Relaxed structures: PtAl2

Biaxial strain was applied to PtAl2 in the (001) plane. Positive strain is tensile. The atoms and the rest of the lattice relaxed, so that the only stress is the imposed one.

PtAl2 (I4/mmm), unstable to distortion according to a learned potential, relaxed in PW91 (SIESTA):
{"group": "I4/mmm", "cell": {"a": 3.42, "c": 7.944}, "sites": [["Al", "4e", 0, 0, 0.1621], ["Pt", "2b", 0, 0, 0.5]]}

PtAl2 (I4/mmm), -1% biaxial strain in the (001) plane, relaxed in PBE (VASP):
{"group": "I4/mmm", "cell": {"a": 3.376, "c": 7.95}, "sites": [["Al", "4e", 0, 0, 0.1618], ["Pt", "2b", 0, 0, 0.5]]}

PtAl2 (I4/mmm), -1% biaxial strain in the (001) plane, relaxed in r2SCAN (our DFT code):
{"group": "I4/mmm", "cell": {"a": 3.347, "c": 7.909}, "sites": [["Al", "4e", 0, 0, 0.1617], ["Pt", "2b", 0, 0, 0.5]]}

PtAl2 (I4/mmm), -1% biaxial strain in the (001) plane, relaxed in PW91 (SIESTA):
{"group": "I4/mmm", "cell": {"a": 3.386, "c": 7.986}, "sites": [["Al", "4e", 0, 0, 0.1617], ["Pt", "2b", 0, 0, 0.5]]}

PtAl2 (I4/mmm), -2% biaxial strain in the (001) plane, relaxed in PBE (VASP):
{"group": "I4/mmm", "cell": {"a": 3.342, "c": 7.997}, "sites": [["Al", "4e", 0, 0, 0.1614], ["Pt", "2b", 0, 0, 0.5]]}

PtAl2 (I4/mmm), -2% biaxial strain in the (001) plane, relaxed in r2SCAN (our DFT code):
{"group": "I4/mmm", "cell": {"a": 3.313, "c": 7.956}, "sites": [["Al", "4e", 0, 0, 0.1614], ["Pt", "2b", 0, 0, 0.5]]}

PtAl2 (I4/mmm), -2% biaxial strain in the (001) plane, relaxed in PW91 (SIESTA):
{"group": "I4/mmm", "cell": {"a": 3.352, "c": 8.033}, "sites": [["Al", "4e", 0, 0, 0.1614], ["Pt", "2b", 0, 0, 0.5]]}

PtAl2 (I4/mmm), -3% biaxial strain in the (001) plane, relaxed in PBE (VASP):
{"group": "I4/mmm", "cell": {"a": 3.308, "c": 8.049}, "sites": [["Al", "4e", 0, 0, 0.1611], ["Pt", "2b", 0, 0, 0.5]]}

PtAl2 (I4/mmm), -3% biaxial strain in the (001) plane, relaxed in r2SCAN (our DFT code):
{"group": "I4/mmm", "cell": {"a": 3.279, "c": 8.009}, "sites": [["Al", "4e", 0, 0, 0.1612], ["Pt", "2b", 0, 0, 0.5]]}

PtAl2 (I4/mmm), -3% biaxial strain in the (001) plane, relaxed in PW91 (SIESTA):
{"group": "I4/mmm", "cell": {"a": 3.318, "c": 8.083}, "sites": [["Al", "4e", 0, 0, 0.1612], ["Pt", "2b", 0, 0, 0.5]]}

PtAl2 (I4/mmm), -3% biaxial strain in the (001) plane, other dimensions held, relaxed in PBE (VASP):
{"group": "I4/mmm", "cell": {"a": 3.308, "c": 7.908}, "sites": [["Al", "4e", 0, 0, 0.1619], ["Pt", "2b", 0, 0, 0.5]]}

PtAl2 (I4/mmm), -3% biaxial strain in the (001) plane, other dimensions held, relaxed in r2SCAN (our DFT code):
{"group": "I4/mmm", "cell": {"a": 3.279, "c": 7.867}, "sites": [["Al", "4e", 0, 0, 0.1619], ["Pt", "2b", 0, 0, 0.5]]}

PtAl2 (I4/mmm), -3% biaxial strain in the (001) plane, other dimensions held, relaxed in PW91 (SIESTA):
{"group": "I4/mmm", "cell": {"a": 3.318, "c": 7.944}, "sites": [["Al", "4e", 0, 0, 0.1619], ["Pt", "2b", 0, 0, 0.5]]}
